Relaxed structures: Rb2CoNi2S4

One point defect at a time was put into Rb2CoNi2S4: Co-on-Ni antisite; S interstitial; H interstitial. The perfect cell has 36 atoms. Its lattice was held, and the atoms relaxed.

Rb2CoNi2S4 (Fmmm), spin-polarized, relaxed in r2SCAN:
{"group": "Fmmm", "cell": {"a": 5.858, "b": 9.853, "c": 13.94}, "sites": [["Co", "4a", 0, 0, 0], ["Ni", "8e", 0.25, 0.25, 0], ["Rb", "8i", 0, 0, 0.3374], ["S", "16m", 0, 0.1688, 0.1038]]}

Rb2CoNi2S4 (Fmmm), spin-polarized, relaxed in PBEsol:
{"group": "Fmmm", "cell": {"a": 5.805, "b": 9.681, "c": 13.815}, "sites": [["Co", "4a", 0, 0, 0], ["Ni", "8e", 0.25, 0.25, 0], ["Rb", "8i", 0, 0, 0.3399], ["S", "16m", 0, 0.1688, 0.1041]]}

Rb2CoNi2S4 (Fmmm), spin-polarized, relaxed in HSE06:
{"group": "Fmmm", "cell": {"a": 5.899, "b": 9.918, "c": 14.155}, "sites": [["Co", "4a", 0, 0, 0], ["Ni", "8e", 0.25, 0.25, 0], ["Rb", "8i", 0, 0, 0.3379], ["S", "16m", 0, 0.1696, 0.102]]}

A neutral Co-on-Ni antisite in Rb2CoNi2S4 (Fmmm), 36-atom cell, spin-polarized, relaxed in r2SCAN:
{"group": "C2/m", "cell": {"a": 15.308, "b": 13.94, "c": 9.853, "beta": 130.06}, "sites": [["Co", "2d", 0, 0.5, 0.5], ["Co", "4i", 0.1238, 0.5, 0.8707], ["Co", "4i", 0.1256, 0, 0.3758], ["Ni", "2a", 0, 0, 0], ["Ni", "2b", 0, 0.5, 0], ["Ni", "2c", 0, 0, 0.5], ["Ni", "4i", 0.2495, 0.5, 0.7498], ["Ni", "4i", 0.2497, 0.5, 0.2484], ["Rb", "8j", 0.125, 0.1624, 0.8754], ["Rb", "8j", 0.1253, 0.3371, 0.3741], ["S", "8j", 0.1247, 0.3965, 0.0418], ["S", "8j", 0.1247, 0.3955, 0.705], ["S", "8j", 0.125, 0.1038, 0.2062], ["S", "8j", 0.1255, 0.1037, 0.5448]]}

A neutral Co-on-Ni antisite in Rb2CoNi2S4 (Fmmm), 36-atom cell, spin-polarized, relaxed in PBEsol:
{"group": "C2/m", "cell": {"a": 15.117, "b": 13.815, "c": 9.681, "beta": 129.82}, "sites": [["Co", "2d", 0, 0.5, 0.5], ["Co", "4i", 0.1218, 0.5, 0.8677], ["Co", "4i", 0.1254, 0, 0.3752], ["Ni", "2a", 0, 0, 0], ["Ni", "2b", 0, 0.5, 0], ["Ni", "2c", 0, 0, 0.5], ["Ni", "4i", 0.2476, 0.5, 0.7458], ["Ni", "4i", 0.2495, 0.5, 0.2487], ["Rb", "8j", 0.1253, 0.1598, 0.8757], ["Rb", "8j", 0.1253, 0.3395, 0.3735], ["S", "8j", 0.1238, 0.3951, 0.7036], ["S", "8j", 0.1246, 0.3963, 0.0412], ["S", "8j", 0.1255, 0.104, 0.5444], ["S", "8j", 0.1255, 0.104, 0.2063]]}

A neutral Co-on-Ni antisite in Rb2CoNi2S4 (Fmmm), 36-atom cell, spin-polarized, relaxed in HSE06:
{"group": "C2/m", "cell": {"a": 15.414, "b": 14.155, "c": 9.918, "beta": 130.05}, "sites": [["Co", "2d", 0, 0.5, 0.5], ["Co", "4i", 0.125, 0.5, 0.8744], ["Co", "4i", 0.1252, 0, 0.3749], ["Ni", "2a", 0, 0, 0], ["Ni", "2b", 0, 0.5, 0], ["Ni", "2c", 0, 0, 0.5], ["Ni", "4i", 0.2498, 0, 0.2487], ["Ni", "4i", 0.25, 0.5, 0.2503], ["Rb", "8j", 0.125, 0.1623, 0.8749], ["Rb", "8j", 0.1252, 0.3377, 0.375], ["S", "8j", 0.125, 0.102, 0.5445], ["S", "8j", 0.1251, 0.102, 0.2052], ["S", "8j", 0.1251, 0.398, 0.0448], ["S", "8j", 0.1259, 0.3972, 0.707]]}

A neutral S interstitial in Rb2CoNi2S4 (Fmmm), 36-atom cell, spin-polarized, relaxed in r2SCAN:
37
Lattice="0 9.853 0 5.8581 -4.9265 6.9699 5.8581 4.9265 -6.9699" pbc="T T T"
S 5.834 6.679 -5.863
S 5.834 13.214 -5.538
Rb 5.834 10.039 -4.763
S 5.834 7.012 -3.889
Rb 2.979 9.796 -2.299
Rb 8.689 9.796 -2.299
Rb 5.834 4.748 -1.892
S 3.004 3.292 -1.509
S 8.663 3.292 -1.509
S 5.834 1.529 -1.394
S 2.918 6.631 -1.39
S 8.749 6.631 -1.39
S 5.834 8.15 -1.249
Ni 1.487 2.518 -0.153
Ni 10.18 2.518 -0.153
Ni 4.379 2.41 0.004
Ni 7.289 2.41 0.004
Co 2.914 4.932 -0.003
Co 8.754 4.932 -0.003
Ni 1.435 7.42 0.015
Ni 10.233 7.42 0.015
Co 5.834 -0.044 0.143
Ni 4.355 7.366 0.13
Ni 7.313 7.366 0.13
S 2.884 3.236 1.38
S 8.783 3.236 1.38
S 5.834 1.681 1.507
S 2.84 6.562 1.501
S 8.827 6.562 1.501
S 5.834 8.151 1.597
Rb 5.834 4.896 2.314
Rb 2.806 0.05 2.357
Rb 8.862 0.05 2.357
Rb 5.834 0.026 4.666
S 5.834 -3.259 5.364
S 5.834 3.218 5.496
Co 5.834 4.929 6.87

A neutral S interstitial in Rb2CoNi2S4 (Fmmm), 36-atom cell, spin-polarized, relaxed in PBEsol:
37
Lattice="0 9.6814 0 5.8051 -4.8407 6.9077 5.8051 4.8407 -6.9077" pbc="T T T"
S 5.781 6.553 -5.791
S 5.781 12.965 -5.493
Rb 5.781 9.871 -4.766
S 5.781 6.947 -3.804
Rb 2.941 9.637 -2.242
Rb 8.621 9.637 -2.242
Rb 5.781 4.671 -1.868
S 2.979 3.237 -1.498
S 8.583 3.237 -1.498
S 5.781 1.509 -1.39
S 2.903 6.51 -1.391
S 8.659 6.51 -1.391
S 5.781 7.999 -1.261
Ni 1.474 2.472 -0.148
Ni 10.088 2.472 -0.148
Ni 4.338 2.371 0.007
Ni 7.224 2.371 0.007
Co 2.885 4.846 -0.003
Co 8.677 4.846 -0.003
Ni 1.424 7.272 0.011
Ni 10.138 7.272 0.011
Co 5.781 -0.041 0.132
Ni 4.313 7.247 0.123
Ni 7.249 7.247 0.123
S 2.855 3.182 1.379
S 8.707 3.182 1.379
S 5.781 1.65 1.495
S 2.819 6.445 1.489
S 8.743 6.445 1.489
S 5.781 8.011 1.578
Rb 2.768 0.044 2.3
Rb 8.794 0.044 2.3
Rb 5.781 4.815 2.272
Rb 5.781 0.012 4.653
S 5.781 -3.214 5.329
S 5.781 3.16 5.441
Co 5.781 4.833 6.823

A neutral S interstitial in Rb2CoNi2S4 (Fmmm), 36-atom cell, spin-polarized, relaxed in HSE06:
37
Lattice="0 9.9181 0 5.8995 -4.959 7.0777 5.8995 4.959 -7.0777" pbc="T T T"
S 5.875 6.724 -5.959
S 5.875 13.279 -5.646
Rb 5.875 10.106 -4.831
S 5.875 7.047 -3.98
Rb 3.018 9.849 -2.331
Rb 8.732 9.849 -2.331
Rb 5.875 4.802 -1.917
S 3.017 3.307 -1.507
S 8.733 3.307 -1.507
S 5.875 1.564 -1.401
S 2.946 6.683 -1.385
S 8.804 6.683 -1.385
S 5.875 8.2 -1.26
Ni 1.498 2.524 -0.153
Ni 10.252 2.524 -0.153
Ni 4.41 2.443 -0.006
Ni 7.34 2.443 -0.006
Co 2.933 4.963 -0.003
Co 8.817 4.963 -0.003
Ni 1.447 7.452 0.021
Ni 10.303 7.452 0.021
Co 5.875 -0.031 0.13
Ni 4.389 7.427 0.132
Ni 7.361 7.427 0.132
S 2.901 3.244 1.376
S 8.849 3.244 1.376
S 5.875 1.714 1.491
S 2.868 6.608 1.499
S 8.883 6.608 1.499
S 5.875 8.213 1.587
Rb 2.81 0.049 2.41
Rb 8.94 0.049 2.41
Rb 5.875 4.944 2.357
Rb 5.875 0.026 4.727
S 5.875 -3.277 5.491
S 5.875 3.222 5.611
Co 5.875 4.947 6.982

A neutral H interstitial in Rb2CoNi2S4 (Fmmm), 36-atom cell, spin-polarized, relaxed in r2SCAN:
37
Lattice="0 9.853 0 5.8581 -4.9265 6.9699 5.8581 4.9265 -6.9699" pbc="T T T"
S 5.972 6.555 -5.521
S 5.86 13.084 -5.523
Rb 5.907 9.847 -4.697
Rb 5.878 4.984 -2.324
Rb 2.98 9.866 -2.283
Rb 8.826 9.852 -2.254
S 8.946 3.236 -1.457
S 5.933 1.731 -1.448
S 2.993 3.291 -1.45
S 2.959 6.61 -1.448
S 8.763 6.591 -1.44
S 5.864 8.249 -1.446
Co 5.899 0.069 0
Ni 10.37 2.425 0
Ni 1.549 2.472 0
Ni 4.453 2.49 0
Ni 7.377 2.585 0
H 7.243 4.417 0
Co 2.975 4.95 0
Co 8.654 4.906 0
Ni 10.253 7.345 0
Ni 1.485 7.394 0
Ni 4.412 7.421 0
Ni 7.324 7.461 0
Co 0.062 9.819 0
S 5.933 1.731 1.448
S 2.993 3.291 1.45
S 2.959 6.61 1.448
S 8.763 6.591 1.44
S 5.864 8.249 1.446
S 8.946 3.236 1.457
Rb 2.98 0.013 2.283
Rb 8.826 -0.001 2.254
Rb 5.878 4.984 2.324
Rb 5.907 -0.006 4.697
S 5.972 -3.298 5.521
S 5.86 3.231 5.523

A neutral H interstitial in Rb2CoNi2S4 (Fmmm), 36-atom cell, spin-polarized, relaxed in PBEsol:
37
Lattice="0 9.6814 0 5.8051 -4.8407 6.9077 5.8051 4.8407 -6.9077" pbc="T T T"
S 5.908 6.442 -5.466
S 5.822 12.865 -5.468
Rb 5.85 9.677 -4.694
Rb 5.822 4.901 -2.281
Rb 2.955 9.694 -2.227
Rb 8.745 9.684 -2.201
S 5.873 1.69 -1.44
S 2.961 3.231 -1.442
S 8.855 3.189 -1.445
S 2.94 6.492 -1.44
S 8.698 6.484 -1.428
S 5.816 8.105 -1.438
Co 5.831 0.065 0
Ni 1.527 2.427 0
Ni 4.409 2.443 0
Ni 10.266 2.378 0
Ni 7.293 2.543 0
H 7.17 4.269 0
Co 8.582 4.838 0
Co 2.946 4.86 0
Ni 10.172 7.243 0
Ni 1.481 7.263 0
Ni 4.38 7.287 0
Ni 7.264 7.334 0
Co 0.075 9.653 0
S 5.873 1.69 1.44
S 2.961 3.231 1.442
S 8.855 3.19 1.445
S 2.94 6.492 1.44
S 8.698 6.484 1.428
S 5.816 8.105 1.438
Rb 2.955 0.012 2.227
Rb 8.745 0.002 2.201
Rb 5.822 4.901 2.281
Rb 5.85 -0.004 4.694
S 5.908 -3.24 5.466
S 5.822 3.184 5.468
